Relaxed structures: W3Si4

In W3Si4, every W atom was replaced by Ti, Mo or Ta. Each began in the structure of W3Si4, and the atoms and the lattice relaxed within its symmetry.

W3Si4 (I4/mmm), relaxed in rVV10 (VASP):
{"group": "I4/mmm", "cell": {"a": 3.214, "c": 19.257}, "sites": [["Si", "4e", 0, 0, 0.1403], ["Si", "4e", 0, 0, 0.4311], ["W", "2a", 0, 0, 0], ["W", "4e", 0, 0, 0.2952]]}

W3Si4 (I4/mmm), relaxed in optPBE-vdW (VASP):
{"group": "I4/mmm", "cell": {"a": 3.217, "c": 19.207}, "sites": [["Si", "4e", 0, 0, 0.141], ["Si", "4e", 0, 0, 0.4313], ["W", "2a", 0, 0, 0], ["W", "4e", 0, 0, 0.2951]]}

W3Si4 (I4/mmm), relaxed in r2SCAN+rVV10+SOC (our DFT code):
{"group": "I4/mmm", "cell": {"a": 3.176, "c": 18.963}, "sites": [["Si", "4e", 0, 0, 0.1405], ["Si", "4e", 0, 0, 0.4312], ["W", "2a", 0, 0, 0], ["W", "4e", 0, 0, 0.2949]]}

W3Si4 (I4/mmm), relaxed in HISS+SOC (our DFT code):
{"group": "I4/mmm", "cell": {"a": 3.167, "c": 18.875}, "sites": [["Si", "4e", 0, 0, 0.1404], ["Si", "4e", 0, 0, 0.4314], ["W", "2a", 0, 0, 0], ["W", "4e", 0, 0, 0.2949]]}

W3Si4 (I4/mmm), relaxed in WC (SIESTA):
{"group": "I4/mmm", "cell": {"a": 3.184, "c": 19.066}, "sites": [["Si", "4e", 0, 0, 0.1405], ["Si", "4e", 0, 0, 0.431], ["W", "2a", 0, 0, 0], ["W", "4e", 0, 0, 0.2948]]}

Ti3Si4 (I4/mmm), relaxed in r2SCAN (our DFT code):
{"group": "I4/mmm", "cell": {"a": 3.273, "c": 19.087}, "sites": [["Si", "4e", 0, 0, 0.143], ["Si", "4e", 0, 0, 0.4244], ["Ti", "2a", 0, 0, 0], ["Ti", "4e", 0, 0, 0.2864]]}

Ti3Si4 (I4/mmm), relaxed in PBEsol (our DFT code):
{"group": "I4/mmm", "cell": {"a": 3.262, "c": 18.932}, "sites": [["Si", "4e", 0, 0, 0.1434], ["Si", "4e", 0, 0, 0.4257], ["Ti", "2a", 0, 0, 0], ["Ti", "4e", 0, 0, 0.2857]]}

Ti3Si4 (I4/mmm), relaxed in optPBE-vdW (VASP):
{"group": "I4/mmm", "cell": {"a": 3.333, "c": 18.989}, "sites": [["Si", "4e", 0, 0, 0.1439], ["Si", "4e", 0, 0, 0.426], ["Ti", "2a", 0, 0, 0], ["Ti", "4e", 0, 0, 0.2853]]}

Ti3Si4 (I4/mmm), relaxed in r2SCAN+rVV10+SOC (our DFT code):
{"group": "I4/mmm", "cell": {"a": 3.266, "c": 19.065}, "sites": [["Si", "4e", 0, 0, 0.143], ["Si", "4e", 0, 0, 0.4245], ["Ti", "2a", 0, 0, 0], ["Ti", "4e", 0, 0, 0.2864]]}

Ti3Si4 (I4/mmm), relaxed in HSE06 (our DFT code):
{"group": "I4/mmm", "cell": {"a": 3.253, "c": 19.203}, "sites": [["Si", "4e", 0, 0, 0.1438], ["Si", "4e", 0, 0, 0.4224], ["Ti", "2a", 0, 0, 0], ["Ti", "4e", 0, 0, 0.2863]]}

Mo3Si4 (I4/mmm), relaxed in optPBE-vdW (VASP):
{"group": "I4/mmm", "cell": {"a": 3.217, "c": 19.083}, "sites": [["Mo", "2a", 0, 0, 0], ["Mo", "4e", 0, 0, 0.2942], ["Si", "4e", 0, 0, 0.1417], ["Si", "4e", 0, 0, 0.4312]]}

Mo3Si4 (I4/mmm), relaxed in r2SCAN+rVV10+SOC (our DFT code):
{"group": "I4/mmm", "cell": {"a": 3.179, "c": 18.871}, "sites": [["Mo", "2a", 0, 0, 0], ["Mo", "4e", 0, 0, 0.294], ["Si", "4e", 0, 0, 0.141], ["Si", "4e", 0, 0, 0.4311]]}

Mo3Si4 (I4/mmm), relaxed in HSE06 (our DFT code):
{"group": "I4/mmm", "cell": {"a": 3.173, "c": 18.82}, "sites": [["Mo", "2a", 0, 0, 0], ["Mo", "4e", 0, 0, 0.2938], ["Si", "4e", 0, 0, 0.1414], ["Si", "4e", 0, 0, 0.4314]]}

Ta3Si4 (I4/mmm), relaxed in rVV10 (VASP):
{"group": "I4/mmm", "cell": {"a": 3.351, "c": 19.495}, "sites": [["Si", "4e", 0, 0, 0.1412], ["Si", "4e", 0, 0, 0.4298], ["Ta", "2a", 0, 0, 0], ["Ta", "4e", 0, 0, 0.2903]]}

Ta3Si4 (I4/mmm), relaxed in optPBE-vdW (VASP):
{"group": "I4/mmm", "cell": {"a": 3.355, "c": 19.417}, "sites": [["Si", "4e", 0, 0, 0.1419], ["Si", "4e", 0, 0, 0.4299], ["Ta", "2a", 0, 0, 0], ["Ta", "4e", 0, 0, 0.2898]]}

Ta3Si4 (I4/mmm), relaxed in r2SCAN+rVV10+SOC (our DFT code):
{"group": "I4/mmm", "cell": {"a": 3.306, "c": 19.243}, "sites": [["Si", "4e", 0, 0, 0.141], ["Si", "4e", 0, 0, 0.4297], ["Ta", "2a", 0, 0, 0], ["Ta", "4e", 0, 0, 0.29]]}

Ta3Si4 (I4/mmm), relaxed in HISS+SOC (our DFT code):
{"group": "I4/mmm", "cell": {"a": 3.303, "c": 19.18}, "sites": [["Si", "4e", 0, 0, 0.1411], ["Si", "4e", 0, 0, 0.4294], ["Ta", "2a", 0, 0, 0], ["Ta", "4e", 0, 0, 0.2899]]}

Ta3Si4 (I4/mmm), relaxed in HSE06 (our DFT code):
{"group": "I4/mmm", "cell": {"a": 3.317, "c": 19.234}, "sites": [["Si", "4e", 0, 0, 0.1412], ["Si", "4e", 0, 0, 0.4295], ["Ta", "2a", 0, 0, 0], ["Ta", "4e", 0, 0, 0.2898]]}

Ta3Si4 (I4/mmm), relaxed in WC (SIESTA):
{"group": "I4/mmm", "cell": {"a": 3.309, "c": 19.269}, "sites": [["Si", "4e", 0, 0, 0.1412], ["Si", "4e", 0, 0, 0.4297], ["Ta", "2a", 0, 0, 0], ["Ta", "4e", 0, 0, 0.2899]]}

Ti3Si4 (I4/mmm), held on the lattice of W3Si4, relaxed in r2SCAN (our DFT code):
{"group": "I4/mmm", "cell": {"a": 3.183, "c": 18.998}, "sites": [["Si", "4e", 0, 0, 0.1422], ["Si", "4e", 0, 0, 0.4239], ["Ti", "2a", 0, 0, 0], ["Ti", "4e", 0, 0, 0.2865]]}

Ti3Si4 (I4/mmm), held on the lattice of W3Si4, relaxed in PBEsol (our DFT code):
{"group": "I4/mmm", "cell": {"a": 3.173, "c": 19.012}, "sites": [["Si", "4e", 0, 0, 0.1427], ["Si", "4e", 0, 0, 0.4246], ["Ti", "2a", 0, 0, 0], ["Ti", "4e", 0, 0, 0.286]]}

Ti3Si4 (I4/mmm), held on the lattice of W3Si4, relaxed in optPBE-vdW (VASP):
{"group": "I4/mmm", "cell": {"a": 3.217, "c": 19.205}, "sites": [["Si", "4e", 0, 0, 0.1432], ["Si", "4e", 0, 0, 0.4239], ["Ti", "2a", 0, 0, 0], ["Ti", "4e", 0, 0, 0.286]]}

Ti3Si4 (I4/mmm), held on the lattice of W3Si4, relaxed in r2SCAN+rVV10+SOC (our DFT code):
{"group": "I4/mmm", "cell": {"a": 3.176, "c": 18.964}, "sites": [["Si", "4e", 0, 0, 0.1422], ["Si", "4e", 0, 0, 0.424], ["Ti", "2a", 0, 0, 0], ["Ti", "4e", 0, 0, 0.2865]]}

Ti3Si4 (I4/mmm), held on the lattice of W3Si4, relaxed in HSE06 (our DFT code):
{"group": "I4/mmm", "cell": {"a": 3.177, "c": 18.973}, "sites": [["Si", "4e", 0, 0, 0.1431], ["Si", "4e", 0, 0, 0.4229], ["Ti", "2a", 0, 0, 0], ["Ti", "4e", 0, 0, 0.2865]]}
